Relaxed structures: TiGe2

Films of TiGe2 with (001) faces were cut to different thicknesses. Each has the bulk's composition, and bare surfaces. The in-plane lattice was held at the bulk's, and all atoms relaxed.

TiGe2 (Fddd), relaxed in PBE (GPAW):
{"group": "Fddd", "origin": 2, "cell": {"a": 5.066, "b": 8.653, "c": 8.829}, "sites": [["Ge", "16f", 0.125, 0.2937, 0.125], ["Ti", "8b", 0.125, 0.125, 0.625]]}

The (001) surface of TiGe2 (Fddd), 6.6 Å film, relaxed in PBE (GPAW):
9
Lattice="5.0138 0.0003 0 -2.4543 4.372 0 0 0 17.4155" pbc="T T F"
Ge 2.535 1.506 6.383
Ge 0.024 2.867 6.383
Ti 0 0 6.565
Ge 1.272 0.723 8.708
Ti -1.227 2.186 8.708
Ge 1.288 3.649 8.708
Ti 1.28 2.186 10.851
Ge 3.806 0.762 11.032
Ge -1.246 3.611 11.032

The (001) surface of TiGe2 (Fddd), 8.8 Å film, relaxed in PBE (GPAW):
12
Lattice="5.0138 0.0003 0 -2.4543 4.372 0 0 0 19.6233" pbc="T T F"
Ge 2.575 1.539 6.372
Ge -0.016 2.833 6.372
Ti 0 0 6.554
Ge 1.297 0.752 8.651
Ti -1.227 2.186 8.745
Ge 1.263 3.621 8.651
Ti 1.28 2.186 10.879
Ge 3.803 0.752 10.972
Ge -1.244 3.62 10.972
Ti 2.507 0 13.069
Ge 0.069 1.539 13.252
Ge 2.491 2.833 13.252

The (001) surface of TiGe2 (Fddd), 11.0 Å film, relaxed in PBE (GPAW):
15
Lattice="5.0138 0.0003 0 -2.4543 4.372 0 0 0 21.8311" pbc="T T F"
Ge 2.579 1.53 6.361
Ge -0.019 2.842 6.361
Ti 0 0 6.553
Ge 1.295 0.761 8.653
Ti -1.227 2.186 8.736
Ge 1.264 3.611 8.653
Ge 3.78 0.723 10.916
Ti 1.28 2.186 10.916
Ge -1.22 3.65 10.916
Ti 2.507 0 13.095
Ge 0.029 1.502 13.178
Ge 2.53 2.87 13.178
Ti 0 0 15.278
Ge 2.488 1.374 15.47
Ge 0.072 2.998 15.47

The (001) surface of TiGe2 (Fddd), 13.2 Å film, relaxed in PBE (GPAW):
18
Lattice="5.0138 0.0003 0 -2.4543 4.372 0 0 0 24.0388" pbc="T T F"
Ge 2.575 1.532 6.357
Ge -0.016 2.841 6.357
Ti 0 0 6.553
Ge 1.296 0.766 8.645
Ge 1.263 3.607 8.645
Ti -1.227 2.186 8.733
Ge 3.767 0.726 10.916
Ti 1.28 2.186 10.915
Ge -1.207 3.646 10.916
Ti 2.507 0 13.124
Ge 0.02 1.46 13.123
Ge 2.54 2.912 13.123
Ti 0 0 15.306
Ge 2.49 1.421 15.394
Ge 0.069 2.952 15.394
Ti -1.227 2.186 17.486
Ge 1.211 0.655 17.682
Ge 1.348 3.718 17.682
